Relaxed structures: MgZnO2

Biaxial strain was applied to MgZnO2 in the (010) plane. Positive strain is tensile. The atoms and the rest of the lattice relaxed, so that the only stress is the imposed one.

MgZnO2 (Pmmn), -2% biaxial strain in the (010) plane, relaxed in PBEsol (VASP):
{"group": "Pmmn", "origin": 2, "cell": {"a": 2.948, "b": 4.322, "c": 5.867}, "sites": [["Mg", "2a", 0.25, 0.25, 0.373], ["O", "2b", 0.25, 0.75, 0.3812], ["O", "2b", 0.25, 0.75, 0.8716], ["Zn", "2a", 0.25, 0.25, 0.8736]]}

MgZnO2 (Pmmn), -1% biaxial strain in the (010) plane, relaxed in PBEsol (VASP):
{"group": "Pmmn", "origin": 2, "cell": {"a": 2.978, "b": 4.28, "c": 5.927}, "sites": [["Mg", "2a", 0.25, 0.25, 0.3732], ["O", "2b", 0.25, 0.75, 0.3813], ["O", "2b", 0.25, 0.75, 0.8714], ["Zn", "2a", 0.25, 0.25, 0.8734]]}

MgZnO2 (Pmmn), +1% biaxial strain in the (010) plane, relaxed in PBEsol (VASP):
{"group": "Pmmn", "origin": 2, "cell": {"a": 3.038, "b": 4.203, "c": 6.047}, "sites": [["Mg", "2a", 0.25, 0.25, 0.3736], ["O", "2b", 0.25, 0.75, 0.3814], ["O", "2b", 0.25, 0.75, 0.8709], ["Zn", "2a", 0.25, 0.25, 0.873]]}

MgZnO2 (Pmmn), +2% biaxial strain in the (010) plane, relaxed in PBEsol (VASP):
{"group": "Pmmn", "origin": 2, "cell": {"a": 3.068, "b": 4.168, "c": 6.107}, "sites": [["Mg", "2a", 0.25, 0.25, 0.3738], ["O", "2b", 0.25, 0.75, 0.3815], ["O", "2b", 0.25, 0.75, 0.8706], ["Zn", "2a", 0.25, 0.25, 0.8726]]}

MgZnO2 (Pmmn), +2% biaxial strain in the (010) plane, other dimensions held, relaxed in PBEsol (VASP):
{"group": "Pmmn", "origin": 2, "cell": {"a": 3.068, "b": 4.241, "c": 6.107}, "sites": [["Mg", "2a", 0.25, 0.25, 0.3735], ["O", "2b", 0.25, 0.75, 0.381], ["O", "2b", 0.25, 0.75, 0.8712], ["Zn", "2a", 0.25, 0.25, 0.8731]]}
